Relaxed structures: BaSbO3

In BaSbO3, a fraction x of the Sb atoms was replaced by As. Every composition used one cell of 10 atoms with 2 of these sites, and the atoms and the lattice relaxed.

BaSbO3 (R-3), relaxed in r2SCAN+rVV10 (our DFT code):
{"group": "R-3", "cell": {"a": 5.988, "c": 14.599}, "sites": [["Ba", "6c", 0, 0, 0.2498], ["O", "18f", 0.0189, 0.481, 0.7458], ["Sb", "3a", 0, 0, 0], ["Sb", "3b", 0, 0, 0.5]]}

BaSbO3 (R-3), relaxed in r2SCAN-L (VASP):
{"group": "R-3", "cell": {"a": 6.013, "c": 14.641}, "sites": [["Ba", "6c", 0, 0, 0.2497], ["O", "18f", 0.0185, 0.4763, 0.7461], ["Sb", "3a", 0, 0, 0], ["Sb", "3b", 0, 0, 0.5]]}

Ba2SbAsO6 (Fm-3m), unstable to distortion according to a learned potential, relaxed in PBEsol (our DFT code) (doubtful: two programs disagree under PBEsol):
{"group": "Fm-3m", "cell": {"a": 8.219}, "sites": [["As", "4a", 0, 0, 0], ["Ba", "8c", 0.25, 0.25, 0.25], ["O", "24e", 0, 0, 0.2296], ["Sb", "4b", 0, 0, 0.5]]}

Ba2SbAsO6 (Fm-3m), unstable to distortion according to a learned potential, relaxed in r2SCAN (our DFT code) (doubtful: two programs disagree under PBEsol):
{"group": "Fm-3m", "cell": {"a": 8.249}, "sites": [["As", "4a", 0, 0, 0], ["Ba", "8c", 0.25, 0.25, 0.25], ["O", "24e", 0, 0, 0.2281], ["Sb", "4b", 0, 0, 0.5]]}

Ba2SbAsO6 (Fm-3m), unstable to distortion according to a learned potential, relaxed in LDA (VASP):
{"group": "Fm-3m", "cell": {"a": 8.152}, "sites": [["As", "4a", 0, 0, 0], ["Ba", "8c", 0.25, 0.25, 0.25], ["O", "24e", 0, 0, 0.2302], ["Sb", "4b", 0, 0, 0.5]]}

Ba2SbAsO6 (Fm-3m), unstable to distortion according to a learned potential, relaxed in r2SCAN+rVV10 (our DFT code):
{"group": "Fm-3m", "cell": {"a": 8.222}, "sites": [["As", "4a", 0, 0, 0], ["Ba", "8c", 0.25, 0.25, 0.25], ["O", "24e", 0, 0, 0.2283], ["Sb", "4b", 0, 0, 0.5]]}

Ba2SbAsO6 (Fm-3m), unstable to distortion according to a learned potential, relaxed in r2SCAN-L (VASP):
{"group": "Fm-3m", "cell": {"a": 8.264}, "sites": [["As", "4a", 0, 0, 0], ["Ba", "8c", 0.25, 0.25, 0.25], ["O", "24e", 0, 0, 0.2296], ["Sb", "4b", 0, 0, 0.5]]}

BaAsO3 (Fm-3m), unstable to distortion according to a learned potential, relaxed in r2SCAN+rVV10 (our DFT code):
{"group": "Fm-3m", "cell": {"a": 8.031}, "sites": [["As", "4a", 0, 0, 0], ["As", "4b", 0, 0, 0.5], ["Ba", "8c", 0.25, 0.25, 0.25], ["O", "24e", 0, 0, 0.2345]]}
